Cubic Gd3Au3As4 from first principles

The starting structure is that of Lu3Au3Sb4 (I-43d), with Lu replaced by Gd, and Sb replaced by As.

Method
VASP relaxed the atoms and the lattice in PBE+U, with PBE PAW potentials (As, Gd, Au), a 520 eV cutoff, Gaussian smearing of 0.1 eV, U = 6 eV on Gd f and 4×4×4 k-points along the computed cell's own vectors. The spins are collinear and spin–orbit coupling is left out, so no moment has an orbital part. An atom's moment is the part within a sphere round it, so the atoms' moments needn't add up to the cell's. In a test, a search of spin orders like the one below ended with antiparallel spins for three in four known antiferromagnets, and with parallel ones for seven in eight ferromagnets.

Computing times, on virtual CPUs of a shared server
Method | k-points | Work | Runs | Total CPU time
PBE+U (VASP) | 4×4×4 | 1 cell of 20 atoms, relaxed | 7 | 18 h
A total includes any relaxation, mostly from another method's geometry, and further runs for band edges, spin states, other properties or references, whose cells and meshes can differ.

The PBE+U formation energy is against the pure elements, each relaxed by the same method, and has no fitted corrections. In a test on known compounds, such values lay typically 0.05 eV per atom from measured enthalpies, and over 0.18 in one case of ten. It doesn't show whether the crystal is stable against other compounds.

Structure
The crystal is cubic (I-43d). Its 20-atom cell in POSCAR format:
Gd3Au3As4
1.0
-4.8136 4.8136 4.8136
4.8136 -4.8136 4.8136
4.8136 4.8136 -4.8136
As Gd Au
8 6 6
Direct
0.6737 0.5 0
0.5 0 0.6737
0 0.6737 0.5
0.8263 0.8263 0.8263
0.5 0 0.1737
0.1737 0.5 0
0 0.1737 0.5
0.3263 0.3263 0.3263
0.875 0.25 0.125
0.625 0.75 0.375
0.25 0.125 0.875
0.75 0.375 0.625
0.125 0.875 0.25
0.375 0.625 0.75
0.375 0.25 0.625
0.125 0.75 0.875
0.25 0.625 0.375
0.75 0.875 0.125
0.625 0.375 0.25
0.875 0.125 0.75

Spin moments in μB, in the same order of atoms:
PBE+U: 0.00 0.00 0.00 0.00 0.00 0.00 0.00 0.00 6.90 6.90 6.90 −6.90 −6.90 −6.90 0.01 0.01 0.00 0.00 −0.01 −0.01

Results
Net spin moment of the 20-atom cell: PBE+U gives 0.00 μB
Formation energy: PBE+U gives −0.820 eV/atom
Volume: PBE+U gives 22.31 Å³ per atom

In PBE+U the state given has antiparallel spins that cancel, and a gap at the computed k-points. Its spins started with sizes of 7 μB on Gd. The crystal was first relaxed from a start with parallel spins, and two other patterns of signs were then tried at that geometry. The lower lay 5 meV per atom of Gd below the first state, so it was relaxed in its turn and is the one given. The first had parallel spins, with a net moment of 42.00 μB for this cell. So small a difference leaves the true order open. The relaxation kept the symmetry of the atoms and their starting spins. Any distortions of under 0.02 Å were then averaged out.